Trigonal W4C3 from first principles

This crystal was derived from Mo4C3 (R3m; itself made from Nb4C3 by substitution) by replacing Mo by W.

We optimised the atoms and lattice with plane-wave PBEsol, keeping the symmetry. We then ran the hybrid HSE06 on the result. For comparison we relaxed it with the machine-learned potential PET-OMat-S and r2SCAN.

Computing times, on virtual CPUs of a shared AMD EPYC server
Method | k-points | One run
PBEsol | 13×13×13 | 93 s on 1 CPU
r2SCAN | 13×13×13 | 2.3 min on 1 CPU
HSE06 | 11×11×11 | 2 min on 12 CPUs
HSE12 | 11×11×11 | 1.9 min on 12 CPUs
PET-OMat-S | n/a | under 1 s on 1 CPU
One run is the wall time to compute the 7-atom cell from scratch, at fixed geometry with those k-points, plus any analysis of its bands, orbitals and charges, which differs between methods.

The formation energy's elemental references include diamond-cubic C. HSE06 tends to make a metal's bands too wide and its moments too large, so a GGA is often nearer to measurement. The density of states is a broadened average over interpolated bands, and can be 20% or more from the value at the Fermi level itself.

The crystal is trigonal, R3m (No. 160, hexagonal axes), with a = 2.982 Å, c = 30.214 Å. Its sites are C 3a (0, 0, 0.5048), 3a (0, 0, 0.9960), 3a (0, 0, 0.0843); W 3a (0, 0, 0.3735), 3a (0, 0, 0.6206), 3a (0, 0, 0.2110), 3a (0, 0, 0.7948).

At 0 K, PET-OMat-S finds it unstable, with imaginary vibration in a supercell of 28 atoms (down to 49i cm⁻¹). In PBEsol it is unstable against its elements.

Property | Method and value
Formation energy (eV/atom) | PBEsol gives 0.070, PET-OMat-S gives 0.130, r2SCAN gives 0.125
Volume per atom (Å³) | PBEsol gives 11.08, PET-OMat-S gives 11.37, r2SCAN gives 11.22
Bulk modulus (GPa) | PBEsol gives 369, PET-OMat-S gives 339
Density of states at E_F (states/eV per atom) | PBEsol gives 0.47, HSE06 gives 0.39, r2SCAN gives 0.46
Shear modulus (GPa) | PBEsol gives 122, PET-OMat-S gives 116
Debye temperature from elasticity (K) | PBEsol gives 408, PET-OMat-S gives 399
Highest phonon at Γ (cm⁻¹) | PBEsol gives 726, PET-OMat-S gives 694

It has no band gap in PBEsol, and the states at the Fermi level are mainly W d. It has none in HSE06 or HSE12 either.